Relaxed structures: PdNiIn2

In PdNiIn2, every Ni atom was replaced by Rh or Au. Each began in the structure of PdNiIn2, and the atoms and the lattice relaxed within its symmetry.

PdNiIn2 (Fm-3m), relaxed in BEEF-vdW (VASP):
{"group": "Fm-3m", "cell": {"a": 6.523}, "sites": [["In", "8c", 0.25, 0.25, 0.25], ["Ni", "4a", 0, 0, 0], ["Pd", "4b", 0, 0, 0.5]]}

PdNiIn2 (Fm-3m), relaxed in LDA (Quantum ESPRESSO):
{"group": "Fm-3m", "cell": {"a": 6.292}, "sites": [["In", "8c", 0.25, 0.25, 0.25], ["Ni", "4a", 0, 0, 0], ["Pd", "4b", 0, 0, 0.5]]}

PdRhIn2 (Fm-3m), relaxed in BEEF-vdW (VASP):
{"group": "Fm-3m", "cell": {"a": 6.584}, "sites": [["In", "8c", 0.25, 0.25, 0.25], ["Pd", "4b", 0, 0, 0.5], ["Rh", "4a", 0, 0, 0]]}

PdRhIn2 (Fm-3m), relaxed in LDA (Quantum ESPRESSO):
{"group": "Fm-3m", "cell": {"a": 6.37}, "sites": [["In", "8c", 0.25, 0.25, 0.25], ["Pd", "4b", 0, 0, 0.5], ["Rh", "4a", 0, 0, 0]]}

PdAuIn2 (Fm-3m), relaxed in BEEF-vdW (VASP):
{"group": "Fm-3m", "cell": {"a": 6.84}, "sites": [["Au", "4a", 0, 0, 0], ["In", "8c", 0.25, 0.25, 0.25], ["Pd", "4b", 0, 0, 0.5]]}

PdAuIn2 (Fm-3m), relaxed in LDA (Quantum ESPRESSO):
{"group": "Fm-3m", "cell": {"a": 6.563}, "sites": [["Au", "4a", 0, 0, 0], ["In", "8c", 0.25, 0.25, 0.25], ["Pd", "4b", 0, 0, 0.5]]}

PdAuIn2 (Fm-3m), held on the lattice of PdNiIn2, relaxed in r2SCAN (VASP):
{"group": "Fm-3m", "cell": {"a": 6.409}, "sites": [["Au", "4a", 0, 0, 0], ["In", "8c", 0.25, 0.25, 0.25], ["Pd", "4b", 0, 0, 0.5]]}

PdAuIn2 (Fm-3m), held on the lattice of PdNiIn2, relaxed in PBEsol (VASP):
{"group": "Fm-3m", "cell": {"a": 6.368}, "sites": [["Au", "4a", 0, 0, 0], ["In", "8c", 0.25, 0.25, 0.25], ["Pd", "4b", 0, 0, 0.5]]}

PdAuIn2 (Fm-3m), held on the lattice of PdNiIn2, relaxed in BEEF-vdW (VASP):
{"group": "Fm-3m", "cell": {"a": 6.523}, "sites": [["Au", "4a", 0, 0, 0], ["In", "8c", 0.25, 0.25, 0.25], ["Pd", "4b", 0, 0, 0.5]]}

PdAuIn2 (Fm-3m), held on the lattice of PdNiIn2, relaxed in LDA (Quantum ESPRESSO):
{"group": "Fm-3m", "cell": {"a": 6.292}, "sites": [["Au", "4a", 0, 0, 0], ["In", "8c", 0.25, 0.25, 0.25], ["Pd", "4b", 0, 0, 0.5]]}
